Hf2FeCu (P4/mmm)

The starting structure is a calculated one from the Alexandria database (agm001130571).

Our DFT code relaxed the cell in r2SCAN, with our DFT code's soft PAW datasets, plane waves to 500 eV, Gaussian smearing of 0.1 eV. That geometry also served for PBEsol+SOC (VASP). A copy was also relaxed with the hybrid HSE06 (our DFT code) and PBEsol (our DFT code).

Computing times, on virtual CPUs of a shared AMD EPYC server
Method | k-points | One run
r2SCAN (our DFT code) | 11×11×5 | 28 s on 1 CPU
r2SCAN (VASP) | 11×11×5 | not given
PBEsol (our DFT code) | 11×11×5 | 19 s on 1 CPU
PBEsol+SOC (VASP) | 11×11×5 | not given
r2SCAN-L (VASP) | 11×11×5 | not given
r2SCAN (our DFT code, second run) | 11×11×5 | 18 s on 1 CPU
HSE06 (our DFT code) | 9×9×4 | 49 s on 2 CPUs
HISS (our DFT code) | 9×9×4 | 44 s on 2 CPUs
RPA@r2SCAN (VASP) | n/a | not given
PBEsol+DMFT (w2dynamics) | 18×18×8 | not given
One run is the wall time to compute the 4-atom cell from scratch, at fixed geometry with those k-points, plus any analysis of its bands, orbitals and charges, which differs between methods. The RPA's time for a cell covers about twenty starts of its program, on the primitive cell and several k-meshes, which count as one run. DMFT's k-points and times are for primitive cells, which can have fewer atoms, and one run covers its bands and all the iterations of its loop.

The properties listed below are for a state with no moment on Fe. HSE06 tends to make a metal's bands too wide and its moments too large, so a GGA is often nearer to measurement. The density of states is a broadened average over interpolated bands, and can be 20% or more from the value at the Fermi level itself.

data_Hf2FeCu
_symmetry_space_group_name_H-M 'P4/mmm'
_symmetry_Int_Tables_number 123
_cell_length_a 3.12
_cell_length_b 3.12
_cell_length_c 6.563
_cell_angle_alpha 90
_cell_angle_beta 90
_cell_angle_gamma 90
loop_
_atom_site_label
_atom_site_fract_x
_atom_site_fract_y
_atom_site_fract_z
Fe1 0.5 0.5 0
Cu1 0.5 0.5 0.5
Hf1 0 0 0.2405

Property | Method and value
Formation energy (eV/atom) | r2SCAN gives −0.100, HSE06 gives 0.052, PBEsol gives −0.222
Volume per atom (Å³) | r2SCAN gives 15.97, HSE06 gives 16.20, PBEsol gives 15.63
Bulk modulus (GPa) | r2SCAN gives 158, HSE06 gives 153, PBEsol gives 160
Density of states at E_F (states/eV per atom) | r2SCAN gives 0.61, HSE06 gives 0.48, PBEsol gives 0.80, PBEsol+SOC gives 0.81
Shear modulus (GPa) | r2SCAN gives 65, HSE06 gives 81, PBEsol gives 53
Debye temperature from elasticity (K) | r2SCAN gives 304, HSE06 gives 338, PBEsol gives 275

It has no band gap in r2SCAN. It has none in HSE06 or HISS either. Dynamical mean-field theory (PBEsol+DMFT in w2dynamics; U = 6.6 eV and J = 0.82 eV on Fe d) describes the paramagnet at 600 K. Such results depend on U and J. The paramagnet is a Fermi liquid. It has a mass enhancement of 1.2 and no large unscreened d moment.

At 0 K, PBEsol finds no imaginary vibration at the zone centre, though the machine-learned potential MACE-MPA-0 finds it unstable, with imaginary vibration in a supercell of 16 atoms (down to 38i cm⁻¹). The RPA's numerical error is about 5 meV per atom in a crystal with a clear gap and 15 in one without, or at times three times that, so it doesn't resolve smaller differences. Its formation energies count from magnetic elements whose own energies can be 0.1 to 0.2 eV per atom off. In RPA@r2SCAN (VASP), at the r2SCAN geometry, this crystal's formation energy from the elements is −0.182 eV/atom.